Relaxed structures: CoPt

Films of CoPt with (11-20) faces were cut to different thicknesses. Each has the bulk's composition, and bare surfaces. Indices refer to the conventional cell of the ordered crystal (R-3m). On the cubic axes of the simpler crystal in which Co and Pt aren't told apart, (11-20) is of the type {110}. The in-plane lattice was held at the bulk's, and all atoms relaxed.

CoPt (R-3m), spin-polarized, relaxed in LDA:
{"group": "R-3m", "cell": {"a": 2.649, "c": 12.592}, "sites": [["Co", "3b", 0, 0, 0.5], ["Pt", "3a", 0, 0, 0]]}

The (11-20) surface of CoPt (R-3m), 5.3 Å film, spin-polarized, relaxed in LDA:
8
Lattice="4.4672 0.0011 0 -1.5716 4.3102 0 0 0 16.9783" pbc="T T F"
Pt -0.786 2.155 6.53
Co 2.234 0.001 6.798
Pt 0 0 7.742
Co 1.448 2.156 7.785
Co 2.234 0.001 9.193
Pt -0.786 2.155 9.236
Co 1.448 2.156 10.18
Pt 0 0 10.448

The (11-20) surface of CoPt (R-3m), 6.6 Å film, spin-polarized, relaxed in LDA:
10
Lattice="4.4672 0.0011 0 -1.5716 4.3102 0 0 0 18.3044" pbc="T T F"
Pt -0.786 2.155 6.545
Co 2.234 0.001 6.788
Pt 0 0 7.751
Co 1.448 2.156 7.83
Co 2.234 0.001 9.152
Pt -0.786 2.155 9.152
Co 1.448 2.156 10.474
Pt 0 0 10.553
Co 2.234 0.001 11.517
Pt -0.786 2.155 11.76

The (11-20) surface of CoPt (R-3m), 8.0 Å film, spin-polarized, relaxed in LDA:
12
Lattice="4.4672 0.0011 0 -1.5716 4.3102 0 0 0 19.6305" pbc="T T F"
Pt -0.786 2.155 6.526
Co 2.234 0.001 6.802
Pt 0 0 7.767
Co 1.448 2.156 7.816
Co 2.234 0.001 9.19
Pt -0.786 2.155 9.154
Co 1.448 2.156 10.441
Pt 0 0 10.476
Co 2.234 0.001 11.814
Pt -0.786 2.155 11.864
Co 1.448 2.156 12.829
Pt 0 0 13.105

The (11-20) surface of CoPt (R-3m), 9.3 Å film, spin-polarized, relaxed in LDA:
14
Lattice="4.4672 0.0011 0 -1.5716 4.3102 0 0 0 20.9566" pbc="T T F"
Pt -0.786 2.155 6.559
Co 2.234 0.001 6.809
Pt 0 0 7.755
Co 1.448 2.156 7.853
Co 2.234 0.001 9.182
Pt -0.786 2.155 9.171
Pt 0 0 10.478
Co 1.448 2.156 10.478
Co 2.234 0.001 11.775
Pt -0.786 2.155 11.786
Co 1.448 2.156 13.104
Pt 0 0 13.202
Co 2.234 0.001 14.148
Pt -0.786 2.155 14.397
